Relaxed structures: MgZr4Cu

In MgZr4Cu, one Mg atom in 4 was replaced by Al, Ca or Au. All runs used one cell of 24 atoms, in which the atoms and the lattice relaxed.

MgZr4Cu (P4/mmm), relaxed in r2SCAN:
{"group": "P4/mmm", "cell": {"a": 3.16, "c": 12.803}, "sites": [["Cu", "1d", 0.5, 0.5, 0.5], ["Mg", "1a", 0, 0, 0], ["Zr", "2g", 0, 0, 0.3635], ["Zr", "2h", 0.5, 0.5, 0.1911]]}

MgZr4Cu (P4/mmm), relaxed in PBEsol:
{"group": "P4/mmm", "cell": {"a": 3.11, "c": 12.747}, "sites": [["Cu", "1d", 0.5, 0.5, 0.5], ["Mg", "1a", 0, 0, 0], ["Zr", "2g", 0, 0, 0.3633], ["Zr", "2h", 0.5, 0.5, 0.1905]]}

MgZr4Cu (P4/mmm), relaxed in r2SCAN+SOC:
{"group": "P4/mmm", "cell": {"a": 3.16, "c": 12.796}, "sites": [["Cu", "1d", 0.5, 0.5, 0.5], ["Mg", "1a", 0, 0, 0], ["Zr", "2g", 0, 0, 0.3635], ["Zr", "2h", 0.5, 0.5, 0.191]]}

MgZr4Cu (P4/mmm), relaxed in HSE06:
{"group": "P4/mmm", "cell": {"a": 3.162, "c": 12.892}, "sites": [["Cu", "1d", 0.5, 0.5, 0.5], ["Mg", "1a", 0, 0, 0], ["Zr", "2g", 0, 0, 0.361], ["Zr", "2h", 0.5, 0.5, 0.1925]]}

Al substituting for Mg in MgZr4Cu (P4/mmm), 1 in 4, relaxed in r2SCAN:
{"group": "I4/mmm", "cell": {"a": 6.38, "c": 24.613}, "sites": [["Al", "2a", 0, 0, 0], ["Cu", "8f", 0.25, 0.25, 0.25], ["Mg", "2b", 0, 0, 0.5], ["Mg", "4c", 0, 0.5, 0], ["Zr", "4e", 0, 0, 0.1811], ["Zr", "4e", 0, 0, 0.3212], ["Zr", "8g", 0, 0.5, 0.1798], ["Zr", "16m", 0.2461, 0.2461, 0.0902]]}

Al substituting for Mg in MgZr4Cu (P4/mmm), 1 in 4, relaxed in PBEsol:
{"group": "I4/mmm", "cell": {"a": 6.224, "c": 24.981}, "sites": [["Al", "2a", 0, 0, 0], ["Cu", "8f", 0.25, 0.25, 0.25], ["Mg", "2b", 0, 0, 0.5], ["Mg", "4c", 0, 0.5, 0], ["Zr", "4e", 0, 0, 0.1809], ["Zr", "4e", 0, 0, 0.3202], ["Zr", "8g", 0, 0.5, 0.1803], ["Zr", "16m", 0.2479, 0.2479, 0.0914]]}

Al substituting for Mg in MgZr4Cu (P4/mmm), 1 in 4, relaxed in r2SCAN+SOC:
{"group": "I4/mmm", "cell": {"a": 6.379, "c": 24.621}, "sites": [["Al", "2a", 0, 0, 0], ["Cu", "8f", 0.25, 0.25, 0.25], ["Mg", "2b", 0, 0, 0.5], ["Mg", "4c", 0, 0.5, 0], ["Zr", "4e", 0, 0, 0.1811], ["Zr", "4e", 0, 0, 0.3212], ["Zr", "8g", 0, 0.5, 0.1798], ["Zr", "16m", 0.2461, 0.2461, 0.0902]]}

Al substituting for Mg in MgZr4Cu (P4/mmm), 1 in 4, relaxed in HSE06:
{"group": "I4/mmm", "cell": {"a": 6.413, "c": 24.474}, "sites": [["Al", "2a", 0, 0, 0], ["Cu", "8f", 0.25, 0.25, 0.25], ["Mg", "2b", 0, 0, 0.5], ["Mg", "4c", 0, 0.5, 0], ["Zr", "4e", 0, 0, 0.1796], ["Zr", "4e", 0, 0, 0.3233], ["Zr", "8g", 0, 0.5, 0.178], ["Zr", "16m", 0.246, 0.246, 0.0897]]}

Ca substituting for Mg in MgZr4Cu (P4/mmm), 1 in 4, relaxed in r2SCAN:
{"group": "I4/mmm", "cell": {"a": 6.345, "c": 26.225}, "sites": [["Ca", "2a", 0, 0, 0], ["Cu", "8f", 0.25, 0.25, 0.25], ["Mg", "2b", 0, 0, 0.5], ["Mg", "4c", 0, 0.5, 0], ["Zr", "4e", 0, 0, 0.1827], ["Zr", "4e", 0, 0, 0.316], ["Zr", "8g", 0, 0.5, 0.1838], ["Zr", "16m", 0.2481, 0.2481, 0.3995]]}

Ca substituting for Mg in MgZr4Cu (P4/mmm), 1 in 4, relaxed in PBEsol:
{"group": "I4/mmm", "cell": {"a": 6.274, "c": 25.757}, "sites": [["Ca", "2a", 0, 0, 0], ["Cu", "8f", 0.25, 0.25, 0.25], ["Mg", "2b", 0, 0, 0.5], ["Mg", "4c", 0, 0.5, 0], ["Zr", "4e", 0, 0, 0.1823], ["Zr", "4e", 0, 0, 0.3164], ["Zr", "8g", 0, 0.5, 0.1833], ["Zr", "16m", 0.2485, 0.2485, 0.4008]]}

Ca substituting for Mg in MgZr4Cu (P4/mmm), 1 in 4, relaxed in r2SCAN+SOC:
{"group": "I4/mmm", "cell": {"a": 6.348, "c": 26.202}, "sites": [["Ca", "2a", 0, 0, 0], ["Cu", "8f", 0.25, 0.25, 0.25], ["Mg", "2b", 0, 0, 0.5], ["Mg", "4c", 0, 0.5, 0], ["Zr", "4e", 0, 0, 0.1826], ["Zr", "4e", 0, 0, 0.316], ["Zr", "8g", 0, 0.5, 0.1837], ["Zr", "16m", 0.2481, 0.2481, 0.3996]]}

Ca substituting for Mg in MgZr4Cu (P4/mmm), 1 in 4, relaxed in HSE06:
{"group": "I4/mmm", "cell": {"a": 6.333, "c": 26.677}, "sites": [["Ca", "2a", 0, 0, 0], ["Cu", "8f", 0.25, 0.25, 0.25], ["Mg", "2b", 0, 0, 0.5], ["Mg", "4c", 0, 0.5, 0], ["Zr", "4e", 0, 0, 0.182], ["Zr", "4e", 0, 0, 0.3171], ["Zr", "8g", 0, 0.5, 0.1829], ["Zr", "16m", 0.2484, 0.2484, 0.3979]]}

Au substituting for Mg in MgZr4Cu (P4/mmm), 1 in 4, relaxed in r2SCAN:
{"group": "I4/mmm", "cell": {"a": 6.376, "c": 24.56}, "sites": [["Au", "2a", 0, 0, 0], ["Cu", "8f", 0.25, 0.25, 0.25], ["Mg", "2b", 0, 0, 0.5], ["Mg", "4c", 0, 0.5, 0], ["Zr", "4e", 0, 0, 0.1808], ["Zr", "4e", 0, 0, 0.3215], ["Zr", "8g", 0, 0.5, 0.1794], ["Zr", "16m", 0.2468, 0.2468, 0.0904]]}

Au substituting for Mg in MgZr4Cu (P4/mmm), 1 in 4, relaxed in PBEsol:
{"group": "I4/mmm", "cell": {"a": 6.241, "c": 24.766}, "sites": [["Au", "2a", 0, 0, 0], ["Cu", "8f", 0.25, 0.25, 0.25], ["Mg", "2b", 0, 0, 0.5], ["Mg", "4c", 0, 0.5, 0], ["Zr", "4e", 0, 0, 0.1809], ["Zr", "4e", 0, 0, 0.3208], ["Zr", "8g", 0, 0.5, 0.1799], ["Zr", "16m", 0.2469, 0.2469, 0.0912]]}

Au substituting for Mg in MgZr4Cu (P4/mmm), 1 in 4, relaxed in r2SCAN+SOC:
{"group": "I4/mmm", "cell": {"a": 6.382, "c": 24.489}, "sites": [["Au", "2a", 0, 0, 0], ["Cu", "8f", 0.25, 0.25, 0.25], ["Mg", "2b", 0, 0, 0.5], ["Mg", "4c", 0, 0.5, 0], ["Zr", "4e", 0, 0, 0.1808], ["Zr", "4e", 0, 0, 0.3217], ["Zr", "8g", 0, 0.5, 0.1792], ["Zr", "16m", 0.2466, 0.2466, 0.0901]]}

Au substituting for Mg in MgZr4Cu (P4/mmm), 1 in 4, relaxed in HSE06:
{"group": "I4/mmm", "cell": {"a": 6.413, "c": 24.428}, "sites": [["Au", "2a", 0, 0, 0], ["Cu", "8f", 0.25, 0.25, 0.25], ["Mg", "2b", 0, 0, 0.5], ["Mg", "4c", 0, 0.5, 0], ["Zr", "4e", 0, 0, 0.1792], ["Zr", "4e", 0, 0, 0.3234], ["Zr", "8g", 0, 0.5, 0.1777], ["Zr", "16m", 0.2467, 0.2467, 0.09]]}
